Relaxed structures: MgB4

In MgB4, a fraction x of the Mg atoms was replaced by Ca. Every composition used one cell of 20 atoms with 4 of these sites, and the atoms and the lattice relaxed.

MgB4 (Pnma), relaxed in r2SCAN (VASP):
{"group": "Pnma", "cell": {"a": 5.487, "b": 4.379, "c": 7.384}, "sites": [["B", "4c", 0.0513, 0.25, 0.3518], ["B", "4c", 0.2207, 0.25, 0.1518], ["B", "8d", 0.1331, 0.058, 0.5625], ["Mg", "4c", 0.0417, 0.25, 0.861]]}

MgB4 (Pnma), relaxed in vdW-DF2 (VASP):
{"group": "Pnma", "cell": {"a": 5.611, "b": 4.409, "c": 7.317}, "sites": [["B", "4c", 0.0471, 0.25, 0.3495], ["B", "4c", 0.2202, 0.25, 0.1485], ["B", "8d", 0.1309, 0.0586, 0.5632], ["Mg", "4c", 0.0277, 0.25, 0.8624]]}

CaMg3B16 (Pm), relaxed in PBEsol (VASP):
{"group": "Pm", "cell": {"a": 5.36, "b": 4.379, "c": 7.706, "beta": 90.34}, "sites": [["B", "1a", 0.0704, 0, 0.3574], ["B", "1a", 0.2336, 0, 0.1624], ["B", "1a", 0.5692, 0, 0.1409], ["B", "1a", 0.7347, 0, 0.3314], ["B", "1b", 0.2622, 0.5, 0.6614], ["B", "1b", 0.4316, 0.5, 0.8606], ["B", "1b", 0.7691, 0.5, 0.8394], ["B", "1b", 0.9255, 0.5, 0.6368], ["B", "2c", 0.12, 0.1925, 0.5668], ["B", "2c", 0.3718, 0.3085, 0.0682], ["B", "2c", 0.6348, 0.1927, 0.941], ["B", "2c", 0.8703, 0.3083, 0.4259], ["Ca", "1a", 0.5729, 0, 0.6402], ["Mg", "1a", 0.0692, 0, 0.8676], ["Mg", "1b", 0.4312, 0.5, 0.3633], ["Mg", "1b", 0.9366, 0.5, 0.135]]}

CaMg3B16 (Pm), relaxed in vdW-DF2 (VASP):
{"group": "Pm", "cell": {"a": 5.543, "b": 4.41, "c": 7.624, "beta": 90.37}, "sites": [["B", "1a", 0.0599, 0, 0.3515], ["B", "1a", 0.2301, 0, 0.1568], ["B", "1a", 0.5597, 0, 0.1458], ["B", "1a", 0.7318, 0, 0.3346], ["B", "1b", 0.2648, 0.5, 0.6544], ["B", "1b", 0.4401, 0.5, 0.8575], ["B", "1b", 0.7716, 0.5, 0.8468], ["B", "1b", 0.9337, 0.5, 0.6419], ["B", "2c", 0.1176, 0.1917, 0.5656], ["B", "2c", 0.3718, 0.3089, 0.0671], ["B", "2c", 0.6344, 0.1919, 0.9444], ["B", "2c", 0.8694, 0.3083, 0.426], ["Ca", "1a", 0.5596, 0, 0.6399], ["Mg", "1a", 0.0504, 0, 0.8677], ["Mg", "1b", 0.4538, 0.5, 0.3622], ["Mg", "1b", 0.958, 0.5, 0.1348]]}

CaMgB8 (Pmn21), relaxed in r2SCAN (VASP):
{"group": "Pmn2_1", "cell": {"a": 4.38, "b": 5.407, "c": 7.921}, "sites": [["B", "2a", 0, 0.3277, 0.1391], ["B", "2a", 0, 0.4989, 0.3346], ["B", "2a", 0, 0.8336, 0.3644], ["B", "2a", 0, 0.9934, 0.1704], ["B", "4b", 0.1917, 0.8809, 0.5679], ["B", "4b", 0.1922, 0.3641, 0.9296], ["Ca", "2a", 0, 0.8203, 0.8623], ["Mg", "2a", 0, 0.327, 0.6343]]}

CaMgB8 (Pmn21), relaxed in PBEsol (VASP):
{"group": "Pmn2_1", "cell": {"a": 4.376, "b": 5.357, "c": 7.908}, "sites": [["B", "2a", 0, 0.329, 0.1385], ["B", "2a", 0, 0.4982, 0.3335], ["B", "2a", 0, 0.8345, 0.3657], ["B", "2a", 0, 0.9925, 0.1713], ["B", "4b", 0.1922, 0.8808, 0.5683], ["B", "4b", 0.1922, 0.3647, 0.9295], ["Ca", "2a", 0, 0.8217, 0.8622], ["Mg", "2a", 0, 0.3281, 0.6331]]}

CaMgB8 (Pmn21), relaxed in vdW-DF2 (VASP):
{"group": "Pmn2_1", "cell": {"a": 4.406, "b": 5.522, "c": 7.881}, "sites": [["B", "2a", 0, 0.3208, 0.1421], ["B", "2a", 0, 0.4963, 0.3388], ["B", "2a", 0, 0.8283, 0.3616], ["B", "2a", 0, 0.991, 0.1677], ["B", "4b", 0.1916, 0.3633, 0.9303], ["B", "4b", 0.1917, 0.882, 0.5665], ["Ca", "2a", 0, 0.8113, 0.8625], ["Mg", "2a", 0, 0.3127, 0.6339]]}

Ca3MgB16 (Pm), relaxed in vdW-DF2 (VASP):
{"group": "Pm", "cell": {"a": 5.527, "b": 4.402, "c": 8.076, "beta": 90.58}, "sites": [["B", "1a", 0.2473, 0, 0.3383], ["B", "1a", 0.4188, 0, 0.1376], ["B", "1a", 0.746, 0, 0.1702], ["B", "1a", 0.9167, 0, 0.3651], ["B", "1b", 0.0812, 0.5, 0.6398], ["B", "1b", 0.2581, 0.5, 0.8258], ["B", "1b", 0.5868, 0.5, 0.8615], ["B", "1b", 0.7526, 0.5, 0.6716], ["B", "2c", 0.1152, 0.3085, 0.4366], ["B", "2c", 0.3884, 0.1918, 0.9208], ["B", "2c", 0.6177, 0.308, 0.0686], ["B", "2c", 0.8739, 0.1907, 0.5704], ["Ca", "1a", 0.926, 0, 0.863], ["Ca", "1b", 0.0804, 0.5, 0.1358], ["Ca", "1b", 0.5714, 0.5, 0.3658], ["Mg", "1a", 0.4241, 0, 0.6329]]}

CaB4 (Pnma), relaxed in PBEsol (VASP):
{"group": "Pnma", "cell": {"a": 5.421, "b": 4.375, "c": 8.172}, "sites": [["B", "4c", 0.0948, 0.25, 0.3673], ["B", "4c", 0.2364, 0.75, 0.6763], ["B", "8d", 0.1131, 0.0576, 0.5726], ["Ca", "4c", 0.0806, 0.25, 0.8654]]}

CaB4 (Pnma), relaxed in vdW-DF2 (VASP):
{"group": "Pnma", "cell": {"a": 5.554, "b": 4.401, "c": 8.241}, "sites": [["B", "4c", 0.0893, 0.25, 0.3638], ["B", "4c", 0.2369, 0.75, 0.6727], ["B", "8d", 0.1128, 0.0585, 0.5718], ["Ca", "4c", 0.0781, 0.25, 0.8652]]}
